Relaxed structures: Te

In pure Te, one Te atom in 27 was replaced by Sb, I or Bi. All runs used one cell of 27 atoms, in which the atoms and the lattice relaxed.

Te (P3221), relaxed in r2SCAN (our DFT code):
{"group": "P3_221", "cell": {"a": 4.62, "c": 5.906}, "sites": [["Te", "3a", 0, 0.7464, "1/3"]]}

Te (P3221), relaxed in PBE+D3 (CP2K):
{"group": "P3_221", "cell": {"a": 4.417, "c": 5.928}, "sites": [["Te", "3a", 0, 0.7137, "1/3"]]}

Sb substituting for Te in Te (P3221), 1 in 27, relaxed in r2SCAN (our DFT code):
27
Lattice="5.9379 7.9955 0.035 -5.9379 3.9674 -6.9419 -5.8184 3.9375 6.82" pbc="T T T"
Te -3.903 7.004 -4.017
Te -1.969 9.095 -3.989
Te -5.616 3.866 -3.818
Te -3.866 2.954 -1.872
Te -1.914 5 -1.738
Te -3.959 11.024 -1.71
Te -2.208 13.165 -1.526
Te -5.886 7.892 -1.217
Te 0.049 7.957 -1.195
Te -3.886 6.917 0.531
Sb -9.79 6.708 0.592
Te 2 6.957 0.599
Te -7.862 8.876 0.554
Te -1.935 8.971 0.562
Te 4 8.958 0.628
Te -5.855 3.965 0.938
Te -5.836 11.929 1.044
Te 0.06 3.963 1.126
Te -3.922 2.943 2.763
Te -3.852 10.946 2.797
Te -1.869 12.956 2.822
Te -1.946 4.964 2.859
Te -5.781 7.907 3.314
Te 0.028 7.962 3.393
Te -3.852 6.903 5.131
Te -1.924 8.978 5.17
Te 0.157 11.853 5.711

Sb substituting for Te in Te (P3221), 1 in 27, relaxed in PBE (our DFT code):
27
Lattice="5.966 7.838 0.0519 -5.966 3.874 -6.8139 -5.8419 3.8719 6.7064" pbc="T T T"
Te -3.935 6.75 -3.916
Te -1.977 8.926 -3.882
Te -5.722 3.794 -3.738
Te -3.91 2.827 -1.769
Te -1.941 4.96 -1.66
Te -3.948 10.712 -1.636
Te -2.136 12.901 -1.489
Te -5.908 7.742 -1.271
Te 0.047 7.793 -1.232
Sb -9.833 6.562 0.6
Te -3.918 6.735 0.57
Te 2.026 6.767 0.624
Te -7.901 8.79 0.573
Te -1.939 8.855 0.609
Te 4.016 8.864 0.672
Te -5.881 3.879 0.901
Te 0.051 3.884 1.038
Te -5.842 11.697 0.968
Te -3.923 2.821 2.802
Te -3.867 10.671 2.804
Te -1.892 12.774 2.834
Te -1.943 4.936 2.859
Te -5.825 7.764 3.205
Te 0.049 7.81 3.277
Te -3.867 6.714 5.089
Te -1.909 8.871 5.122
Te 0.166 11.663 5.549

Sb substituting for Te in Te (P3221), 1 in 27, relaxed in PBE+D3 (CP2K):
27
Lattice="5.9024 7.6704 0.0597 -5.9024 3.7835 -6.6726 -5.8025 3.8134 6.605" pbc="T T T"
Te -3.906 6.523 -3.788
Te -1.93 8.793 -3.761
Te -5.732 3.737 -3.66
Te -3.891 2.69 -1.63
Te -1.932 4.93 -1.568
Te -3.901 10.37 -1.554
Te -2.06 12.651 -1.445
Te -5.86 7.601 -1.319
Te 0.036 7.632 -1.273
Sb -9.749 6.401 0.642
Te -3.902 6.532 0.625
Te -7.848 8.697 0.628
Te 2.012 6.554 0.664
Te -1.926 8.748 0.66
Te 3.971 8.772 0.71
Te -5.862 3.813 0.839
Te 0.041 3.821 0.935
Te -5.789 11.454 0.901
Te -3.886 2.702 2.819
Te -3.846 10.371 2.838
Te -1.931 4.93 2.857
Te -1.903 12.59 2.869
Te -5.803 7.624 3.094
Te 0.043 7.653 3.148
Te -3.846 6.507 5.069
Te -1.889 8.776 5.089
Te -5.747 3.778 5.333

I substituting for Te in Te (P3221), 1 in 27, relaxed in r2SCAN (our DFT code):
27
Lattice="6.0408 7.9468 0.1017 -6.0408 3.8853 -6.933 -5.9225 3.973 6.8814" pbc="T T T"
Te -4.089 6.84 -3.965
Te -2.136 8.868 -3.945
Te 0.018 11.835 -3.374
Te -4.025 2.915 -1.699
Te -2.002 4.937 -1.684
Te -3.938 10.807 -1.693
Te -1.939 12.832 -1.647
Te 0.008 7.919 -1.174
Te -5.925 8.016 -1.038
Te 4.003 8.9 0.493
I -9.963 6.763 0.604
Te 1.998 6.914 0.556
Te -3.919 6.968 0.65
Te -1.93 8.969 0.645
Te -7.753 9.233 0.712
Te -5.827 3.896 1.107
Te -6.128 11.638 1.149
Te 0.017 3.951 1.158
Te -3.873 2.9 2.873
Te -1.939 4.965 2.915
Te -3.922 10.902 2.904
Te -1.716 12.79 3.144
Te 0.081 7.919 3.482
Te -5.906 7.963 3.46
Te -3.922 6.919 5.203
Te -1.938 8.951 5.17
Te -0.092 11.966 5.445

I substituting for Te in Te (P3221), 1 in 27, relaxed in PBE (our DFT code):
27
Lattice="6.0396 7.825 0.074 -6.0396 3.8485 -6.8137 -5.9492 3.9107 6.7735" pbc="T T T"
Te -4.069 6.707 -3.885
Te -2.106 8.829 -3.836
Te 0.007 11.683 -3.394
Te -3.956 10.593 -1.662
Te -4.026 2.836 -1.618
Te -1.99 4.943 -1.624
Te -1.95 12.706 -1.622
Te 0.012 7.797 -1.218
Te -5.939 7.873 -1.141
I -9.986 6.63 0.629
Te -3.946 6.785 0.646
Te 2.003 6.759 0.6
Te 3.996 8.85 0.551
Te -1.955 8.878 0.656
Te -7.781 9.123 0.681
Te -5.876 3.837 0.996
Te 0.018 3.909 1.065
Te -6.11 11.517 1.08
Te -3.913 2.818 2.859
Te -1.961 4.957 2.882
Te -3.946 10.63 2.911
Te -1.782 12.659 3.058
Te -5.937 7.838 3.334
Te 0.047 7.803 3.331
Te -3.946 6.758 5.147
Te -1.955 8.868 5.118
Te -0.111 11.808 5.331

I substituting for Te in Te (P3221), 1 in 27, relaxed in PBE+D3 (CP2K):
27
Lattice="5.9159 7.6988 -0.0045 -5.9159 3.8533 -6.6652 -5.8942 3.8318 6.6369" pbc="T T T"
Te -3.981 6.56 -3.789
Te -2.037 8.822 -3.738
Te -0.042 11.559 -3.494
Te -3.96 2.736 -1.561
Te -1.952 4.966 -1.574
Te -3.911 10.408 -1.612
Te -1.914 12.64 -1.621
Te -5.843 7.726 -1.289
Te -0.009 7.674 -1.306
I -9.841 6.6 0.602
Te -3.896 6.57 0.644
Te 1.941 6.562 0.63
Te -1.947 8.803 0.649
Te 3.888 8.815 0.596
Te -7.64 9.043 0.64
Te 0 3.842 0.927
Te -5.971 11.477 0.932
Te 0.082 11.483 0.871
Te -3.89 2.697 2.86
Te -1.955 4.953 2.852
Te -3.925 10.344 2.881
Te -1.878 12.598 2.874
Te -5.879 7.688 3.143
Te -0.003 7.681 3.128
Te -1.971 8.788 5.05
Te -3.925 6.53 5.083
Te -0.209 11.634 5.128

Bi substituting for Te in Te (P3221), 1 in 27, relaxed in r2SCAN (our DFT code):
27
Lattice="5.9579 7.9999 0.0753 -5.9579 3.9347 -6.9658 -5.811 3.9536 6.8478" pbc="T T T"
Te -3.908 6.936 -4.042
Te -1.991 9.049 -3.977
Te -5.662 3.862 -3.777
Te -3.878 2.947 -1.857
Te -1.919 4.99 -1.737
Te -3.951 10.995 -1.699
Te -2.167 13.115 -1.531
Te -5.867 7.878 -1.213
Te 0.055 7.958 -1.172
Te -7.812 8.925 0.545
Bi -9.799 6.686 0.605
Te -3.877 6.923 0.552
Te 2.005 6.962 0.62
Te -1.927 8.972 0.585
Te 3.995 8.968 0.675
Te -5.838 3.947 0.967
Te 0.062 3.949 1.15
Te -5.823 11.945 1.099
Te -3.922 2.947 2.829
Te -3.841 10.934 2.846
Te -1.86 12.953 2.845
Te -1.933 4.957 2.896
Te -5.772 7.921 3.344
Te 0.048 7.978 3.438
Te -3.841 6.908 5.17
Te -1.911 8.996 5.207
Te 0.13 11.922 5.737

Bi substituting for Te in Te (P3221), 1 in 27, relaxed in PBE (our DFT code):
27
Lattice="5.9824 7.8552 0.073 -5.9824 3.8644 -6.8393 -5.8431 3.8873 6.733" pbc="T T T"
Te -3.937 6.735 -3.942
Te -1.991 8.92 -3.882
Te -5.749 3.808 -3.706
Te -3.916 2.833 -1.756
Te -1.942 4.96 -1.663
Te -3.952 10.712 -1.642
Te -2.119 12.888 -1.511
Te -5.904 7.757 -1.268
Te 0.051 7.808 -1.215
Bi -9.847 6.548 0.615
Te -3.917 6.755 0.578
Te 2.032 6.787 0.634
Te -7.868 8.846 0.569
Te -1.937 8.866 0.618
Te 4.018 8.887 0.689
Te -5.878 3.877 0.916
Te -5.841 11.725 1.015
Te 0.054 3.886 1.055
Te -3.932 2.837 2.838
Te -3.864 10.673 2.842
Te -1.888 12.781 2.844
Te -1.94 4.94 2.88
Te -5.823 7.788 3.228
Te 0.056 7.831 3.309
Te -3.864 6.728 5.12
Te -1.906 8.896 5.147
Te 0.139 11.728 5.561

Bi substituting for Te in Te (P3221), 1 in 27, relaxed in PBE+D3 (CP2K):
27
Lattice="5.9112 7.6889 0.0705 -5.9112 3.7834 -6.694 -5.8061 3.8281 6.6305" pbc="T T T"
Te -3.903 6.527 -3.806
Te -1.939 8.808 -3.764
Te -5.736 3.752 -3.643
Te -3.891 2.698 -1.619
Te -1.929 4.937 -1.575
Te -3.909 10.38 -1.561
Te -2.064 12.66 -1.462
Te -5.865 7.62 -1.316
Te 0.04 7.655 -1.261
Te -3.904 6.55 0.63
Te -7.826 8.747 0.621
Bi -9.759 6.387 0.663
Te 2.015 6.575 0.673
Te -1.928 8.764 0.661
Te 3.977 8.795 0.719
Te -5.861 3.82 0.844
Te 0.043 3.832 0.949
Te -5.795 11.481 0.939
Te -3.897 2.716 2.841
Te -1.932 4.939 2.867
Te -3.847 10.377 2.869
Te -1.9 12.601 2.879
Te -5.806 7.649 3.114
Te 0.041 7.678 3.172
Te -3.847 6.519 5.097
Te -1.889 8.801 5.109
Te -5.78 3.82 5.334
